Relaxed structures: ZrTi3C2S2

One point defect at a time was put into ZrTi3C2S2: C vacancy (next to 6 Ti); S vacancy (next to 6 Ti); C-on-S antisite (next to 6 Ti). The perfect cell has 32 atoms. Its lattice was held, and the atoms relaxed.

ZrTi3C2S2 (P3m1), relaxed in r2SCAN:
{"group": "P3m1", "cell": {"a": 3.264, "c": 11.472}, "sites": [["C", "1c", "2/3", "1/3", 0.1137], ["C", "1c", "2/3", "1/3", 0.596], ["S", "1a", 0, 0, 0.3539], ["S", "1b", "1/3", "2/3", 0.8377], ["Ti", "1a", 0, 0, 0.6911], ["Ti", "1b", "1/3", "2/3", 0.207], ["Ti", "1b", "1/3", "2/3", 0.5004], ["Zr", "1a", 0, 0, 0.0004]]}

A neutral C vacancy (next to 6 Ti) in ZrTi3C2S2 (P3m1), 32-atom cell, relaxed in r2SCAN:
{"group": "P3m1", "cell": {"a": 6.529, "c": 11.472}, "sites": [["C", "1a", 0, 0, 0.8865], ["C", "3d", 0.0001, 0.5001, 0.8859], ["C", "3d", 0.5, 0, 0.4041], ["S", "1b", "1/3", "2/3", 0.1647], ["S", "1c", "2/3", "1/3", 0.6439], ["S", "3d", 0.1656, 0.3312, 0.6447], ["S", "3d", 0.3313, 0.1657, 0.1636], ["Ti", "1b", "1/3", "2/3", 0.5006], ["Ti", "1b", "1/3", "2/3", 0.7937], ["Ti", "1c", "2/3", "1/3", 0.3081], ["Ti", "3d", 0.1745, 0.3491, 0.3046], ["Ti", "3d", 0.33, 0.165, 0.7932], ["Ti", "3d", 0.3491, 0.1746, 0.5038], ["Zr", "1c", "2/3", "1/3", 0.9985], ["Zr", "3d", 0.1658, 0.3316, 0.9998]]}

A neutral C vacancy (next to 6 Ti) in ZrTi3C2S2 (P3m1), 32-atom cell, relaxed in PBEsol:
{"group": "P3m1", "cell": {"a": 6.452, "c": 11.387}, "sites": [["C", "1a", 0, 0, 0.8862], ["C", "3d", 0, 0.5, 0.4042], ["C", "3d", 0.0001, 0.5, 0.8855], ["S", "1b", "1/3", "2/3", 0.165], ["S", "1c", "2/3", "1/3", 0.644], ["S", "3d", 0.1655, 0.331, 0.6448], ["S", "3d", 0.3311, 0.1656, 0.1639], ["Ti", "1b", "1/3", "2/3", 0.5014], ["Ti", "1b", "1/3", "2/3", 0.7926], ["Ti", "1c", "2/3", "1/3", 0.3075], ["Ti", "3d", 0.1739, 0.3477, 0.304], ["Ti", "3d", 0.3305, 0.1652, 0.7922], ["Ti", "3d", 0.3476, 0.1738, 0.5046], ["Zr", "1c", "2/3", "1/3", 0.9994], ["Zr", "3d", 0.1659, 0.3319, 0.0005]]}

A neutral S vacancy (next to 6 Ti) in ZrTi3C2S2 (P3m1), 32-atom cell, relaxed in r2SCAN:
{"group": "P3m1", "cell": {"a": 6.529, "c": 11.472}, "sites": [["C", "1b", "1/3", "2/3", 0.4045], ["C", "1b", "1/3", "2/3", 0.886], ["C", "3d", 0.3328, 0.1664, 0.4064], ["C", "3d", 0.3332, 0.1666, 0.884], ["S", "1c", "2/3", "1/3", 0.1627], ["S", "3d", 0.0006, 0.5003, 0.646], ["S", "3d", 0.1658, 0.3316, 0.1623], ["Ti", "1a", 0, 0, 0.3128], ["Ti", "1c", "2/3", "1/3", 0.4992], ["Ti", "1c", "2/3", "1/3", 0.7932], ["Ti", "3d", 0.0005, 0.5003, 0.3081], ["Ti", "3d", 0.1705, 0.341, 0.793], ["Ti", "3d", 0.1707, 0.3414, 0.4993], ["Zr", "1a", 0, 0, 0.9961], ["Zr", "3d", 0.5001, 0.0002, 0.0005]]}

A neutral S vacancy (next to 6 Ti) in ZrTi3C2S2 (P3m1), 32-atom cell, relaxed in PBEsol:
{"group": "P3m1", "cell": {"a": 6.452, "c": 11.387}, "sites": [["C", "1b", "1/3", "2/3", 0.4046], ["C", "1b", "1/3", "2/3", 0.8856], ["C", "3d", 0.3328, 0.1664, 0.4065], ["C", "3d", 0.3331, 0.1666, 0.8836], ["S", "1c", "2/3", "1/3", 0.1633], ["S", "3d", 0.0009, 0.5004, 0.6459], ["S", "3d", 0.1658, 0.3316, 0.1629], ["Ti", "1a", 0, 0, 0.3116], ["Ti", "1c", "2/3", "1/3", 0.5002], ["Ti", "1c", "2/3", "1/3", 0.792], ["Ti", "3d", 0.0004, 0.5002, 0.3073], ["Ti", "3d", 0.1702, 0.3404, 0.7919], ["Ti", "3d", 0.1704, 0.3409, 0.5002], ["Zr", "1a", 0, 0, 0.9973], ["Zr", "3d", 0.5001, 0.0003, 0.0012]]}

A neutral C-on-S antisite (next to 6 Ti) in ZrTi3C2S2 (P3m1), 32-atom cell, relaxed in r2SCAN:
{"group": "P3m1", "cell": {"a": 6.529, "c": 11.472}, "sites": [["C", "1a", 0, 0, 0.6457], ["C", "1b", "1/3", "2/3", 0.4093], ["C", "1b", "1/3", "2/3", 0.8809], ["C", "3d", 0.3319, 0.166, 0.8832], ["C", "3d", 0.3322, 0.1661, 0.4071], ["S", "1c", "2/3", "1/3", 0.1619], ["S", "3d", 0.167, 0.3341, 0.1623], ["S", "3d", 0.5016, 0.0032, 0.646], ["Ti", "1a", 0, 0, 0.3094], ["Ti", "1c", "2/3", "1/3", 0.5013], ["Ti", "1c", "2/3", "1/3", 0.7914], ["Ti", "3d", 0.0033, 0.5016, 0.3117], ["Ti", "3d", 0.1554, 0.3108, 0.5103], ["Ti", "3d", 0.1563, 0.3126, 0.7832], ["Zr", "1a", 0, 0, 0.9992], ["Zr", "3d", 0.0015, 0.5008, 0.9962]]}

A neutral C-on-S antisite (next to 6 Ti) in ZrTi3C2S2 (P3m1), 32-atom cell, relaxed in PBEsol:
{"group": "P3m1", "cell": {"a": 6.452, "c": 11.387}, "sites": [["C", "1a", 0, 0, 0.6459], ["C", "1b", "1/3", "2/3", 0.4105], ["C", "1b", "1/3", "2/3", 0.8795], ["C", "3d", 0.332, 0.166, 0.8829], ["C", "3d", 0.3321, 0.1661, 0.4071], ["S", "1c", "2/3", "1/3", 0.1626], ["S", "3d", 0.1671, 0.3342, 0.1629], ["S", "3d", 0.5016, 0.0032, 0.6459], ["Ti", "1a", 0, 0, 0.3087], ["Ti", "1c", "2/3", "1/3", 0.5018], ["Ti", "1c", "2/3", "1/3", 0.7907], ["Ti", "3d", 0.0031, 0.5016, 0.3108], ["Ti", "3d", 0.1565, 0.3131, 0.5102], ["Ti", "3d", 0.1572, 0.3144, 0.7828], ["Zr", "1a", 0, 0, 0.9998], ["Zr", "3d", 0.0016, 0.5008, 0.9972]]}
